Relaxed structures: MgPbSe2

Films of MgPbSe2 with (100) faces were cut to different thicknesses. Each has the bulk's composition, and bare surfaces. Indices refer to the conventional cell of the ordered crystal (C2/m). On the cubic axes of the simpler crystal in which Mg and Pb aren't told apart, (100) is of the type {110}. The in-plane lattice was held at the bulk's, and all atoms relaxed.

MgPbSe2 (C2/m), relaxed in HSE06:
{"group": "C2/m", "cell": {"a": 12.836, "b": 5.944, "c": 8.342, "beta": 108.51}, "sites": [["Mg", "2c", 0, 0, 0.5], ["Mg", "4i", 0.1654, 0.5, 0.3451], ["Pb", "2a", 0, 0, 0], ["Pb", "4i", 0.1721, 0.5, 0.8295], ["Se", "2b", 0, 0.5, 0], ["Se", "2d", 0, 0.5, 0.5], ["Se", "4i", 0.1621, 0, 0.3589], ["Se", "4i", 0.1687, 0, 0.798]]}

MgPbSe2 (C2/m), relaxed in PBEsol:
{"group": "C2/m", "cell": {"a": 12.778, "b": 5.893, "c": 8.268, "beta": 108.56}, "sites": [["Mg", "2c", 0, 0, 0.5], ["Mg", "4i", 0.1629, 0.5, 0.3422], ["Pb", "2a", 0, 0, 0], ["Pb", "4i", 0.1734, 0.5, 0.8312], ["Se", "2b", 0, 0.5, 0], ["Se", "2d", 0, 0.5, 0.5], ["Se", "4i", 0.1626, 0, 0.3587], ["Se", "4i", 0.1689, 0, 0.7992]]}

MgPbSe2 (C2/m), relaxed in r2SCAN:
{"group": "C2/m", "cell": {"a": 12.842, "b": 5.951, "c": 8.363, "beta": 108.56}, "sites": [["Mg", "2c", 0, 0, 0.5], ["Mg", "4i", 0.1652, 0.5, 0.3453], ["Pb", "2a", 0, 0, 0], ["Pb", "4i", 0.1726, 0.5, 0.8303], ["Se", "2b", 0, 0.5, 0], ["Se", "2d", 0, 0.5, 0.5], ["Se", "4i", 0.1621, 0, 0.359], ["Se", "4i", 0.1687, 0, 0.7975]]}

The (100) surface of MgPbSe2 (C2/m), 4.0 Å film, relaxed in HSE06:
8
Lattice="5.9443 0 0 0 8.3425 0 0 0 15.1184" pbc="T T F"
Pb 2.972 6.305 6.372
Se 0 6.448 6.697
Se 0 1.975 6.757
Mg 2.972 2.063 7.294
Mg 0 4.228 7.824
Se 2.972 4.317 8.362
Se 2.972 8.185 8.421
Pb 0 8.329 8.746

The (100) surface of MgPbSe2 (C2/m), 4.0 Å film, relaxed in PBEsol:
8
Lattice="5.8928 0 0 0 8.2678 0 0 0 15.1184" pbc="T T F"
Pb 2.946 6.211 6.366
Se 0 1.966 6.729
Se 0 6.424 6.704
Mg 2.946 2.031 7.266
Mg 0 4.204 7.853
Se 2.946 4.269 8.39
Se 2.946 8.078 8.415
Pb 0 0.024 8.753

The (100) surface of MgPbSe2 (C2/m), 4.0 Å film, relaxed in r2SCAN:
8
Lattice="5.9515 0 0 0 8.3637 0 0 0 15.1184" pbc="T T F"
Pb 2.976 6.317 6.375
Se 0 6.454 6.706
Se 0 1.988 6.75
Mg 2.976 2.072 7.279
Mg 0 4.235 7.839
Se 2.976 4.319 8.368
Se 2.976 8.217 8.412
Pb 0 8.354 8.743

The (100) surface of MgPbSe2 (C2/m), 10.1 Å film, relaxed in HSE06:
20
Lattice="5.9443 0 0 0 8.3425 0 0 0 21.1751" pbc="T T F"
Se 0 2.302 6.484
Pb 2.972 6.21 6.546
Se 0 5.996 6.604
Mg 2.972 2.176 6.897
Pb 0 0.032 8.329
Se 2.972 0.163 8.458
Mg 0 4.101 8.461
Se 2.972 4.089 8.562
Se 0 2.12 10.588
Mg 2.972 2.12 10.588
Se 0 6.291 10.588
Pb 2.972 6.291 10.588
Se 2.972 0.151 12.613
Mg 0 0.139 12.714
Se 2.972 4.077 12.717
Pb 0 4.208 12.846
Mg 2.972 2.064 14.278
Pb 2.972 6.373 14.629
Se 0 6.587 14.571
Se 0 1.938 14.691

The (100) surface of MgPbSe2 (C2/m), 10.1 Å film, relaxed in PBEsol:
20
Lattice="5.8928 0 0 0 8.2678 0 0 0 21.1751" pbc="T T F"
Se 0 2.305 6.51
Se 0 5.935 6.62
Pb 2.946 6.178 6.578
Mg 2.946 2.169 6.881
Pb 0 0.034 8.335
Se 2.946 0.178 8.496
Mg 0 4.082 8.521
Se 2.946 4.065 8.579
Se 0 2.101 10.588
Mg 2.946 2.101 10.588
Se 0 6.235 10.588
Pb 2.946 6.235 10.588
Se 2.946 0.137 12.596
Mg 0 0.12 12.654
Se 2.946 4.024 12.679
Pb 0 4.168 12.84
Mg 2.946 2.033 14.294
Pb 2.946 6.292 14.597
Se 0 6.535 14.555
Se 0 1.897 14.665

The (100) surface of MgPbSe2 (C2/m), 10.1 Å film, relaxed in r2SCAN:
20
Lattice="5.9515 0 0 0 8.3637 0 0 0 21.1751" pbc="T T F"
Se 0 2.308 6.483
Pb 2.976 6.23 6.543
Se 0 6.009 6.607
Mg 2.976 2.185 6.888
Pb 0 0.03 8.327
Se 2.976 0.175 8.461
Mg 0 4.11 8.465
Se 2.976 4.097 8.56
Se 0 2.125 10.588
Mg 2.976 2.125 10.588
Se 0 6.307 10.588
Pb 2.976 6.307 10.588
Se 2.976 0.154 12.615
Mg 0 0.141 12.711
Se 2.976 4.076 12.714
Pb 0 4.221 12.848
Mg 2.976 2.066 14.287
Pb 2.976 6.385 14.632
Se 0 6.606 14.568
Se 0 1.943 14.693

The (100) surface of MgPbSe2 (C2/m), 16.2 Å film, relaxed in HSE06:
32
Lattice="5.9443 0 0 0 8.3425 0 0 0 27.2318" pbc="T T F"
Se 0 1.985 6.229
Pb 2.972 6.082 6.462
Se 0 5.839 6.644
Mg 2.972 2.013 6.778
Mg 0 3.726 8.138
Pb 0 8.226 8.247
Se 2.972 8.335 8.294
Se 2.972 3.96 8.401
Se 0 2.206 10.423
Mg 2.972 2.138 10.573
Pb 2.972 6.287 10.723
Se 0 6.531 10.859
Se 2.972 0.313 12.502
Se 2.972 3.928 12.494
Pb 0 4.194 12.532
Mg 0 0.174 12.571
Se 0 1.876 14.73
Mg 2.972 2.015 14.661
Pb 2.972 6.337 14.699
Se 0 6.603 14.738
Se 2.972 4 16.373
Pb 0 4.244 16.509
Mg 0 0.051 16.659
Se 2.972 8.326 16.809
Se 0 6.571 18.831
Se 0 2.196 18.938
Pb 2.972 2.306 18.985
Mg 2.972 6.805 19.094
Mg 0 0.176 20.453
Se 2.972 4.692 20.588
Pb 0 4.449 20.77
Se 2.972 0.204 21.003

The (100) surface of MgPbSe2 (C2/m), 16.2 Å film, relaxed in PBEsol:
32
Lattice="5.8928 0 0 0 8.2678 0 0 0 27.2318" pbc="T T F"
Se 0 2.099 6.349
Pb 2.946 6.135 6.57
Se 0 5.858 6.656
Mg 2.946 2.09 6.858
Mg 0 3.84 8.295
Pb 0 8.221 8.296
Se 2.946 0.099 8.446
Se 2.946 4.03 8.508
Se 0 2.166 10.484
Mg 2.946 2.079 10.587
Pb 2.946 6.215 10.762
Se 0 6.415 10.778
Mg 0 0.165 12.521
Se 2.946 0.292 12.546
Se 2.946 3.862 12.545
Pb 0 4.168 12.584
Pb 2.946 6.269 14.648
Se 0 1.877 14.686
Mg 2.946 2.005 14.71
Se 0 6.574 14.687
Se 2.946 4.022 16.454
Pb 0 4.222 16.469
Mg 0 0.09 16.645
Se 2.946 0.003 16.748
Se 0 6.407 18.724
Se 0 2.07 18.786
Pb 2.946 2.216 18.935
Mg 2.946 6.597 18.937
Mg 0 0.08 20.374
Se 2.946 4.579 20.576
Pb 0 4.302 20.662
Se 2.946 0.07 20.882

The (100) surface of MgPbSe2 (C2/m), 16.2 Å film, relaxed in r2SCAN:
32
Lattice="5.9515 0 0 0 8.3637 0 0 0 27.2318" pbc="T T F"
Se 0 2.009 6.239
Pb 2.976 6.125 6.477
Se 0 5.867 6.657
Mg 2.976 2.036 6.772
Mg 0 3.752 8.154
Se 2.976 0.032 8.318
Pb 0 8.258 8.26
Se 2.976 3.984 8.402
Se 0 2.217 10.431
Mg 2.976 2.132 10.564
Pb 2.976 6.299 10.72
Se 0 6.548 10.855
Se 2.976 0.312 12.506
Se 2.976 3.927 12.488
Pb 0 4.213 12.547
Mg 0 0.177 12.571
Se 0 1.882 14.726
Mg 2.976 2.017 14.66
Pb 2.976 6.346 14.685
Se 0 6.631 14.744
Se 2.976 4.01 16.377
Pb 0 4.259 16.512
Mg 0 0.062 16.667
Se 2.976 8.341 16.8
Se 0 6.574 18.83
Se 0 2.163 18.913
Pb 2.976 2.3 18.972
Mg 2.976 6.806 19.078
Mg 0 0.158 20.46
Se 2.976 4.691 20.575
Pb 0 4.433 20.755
Se 2.976 0.185 20.992
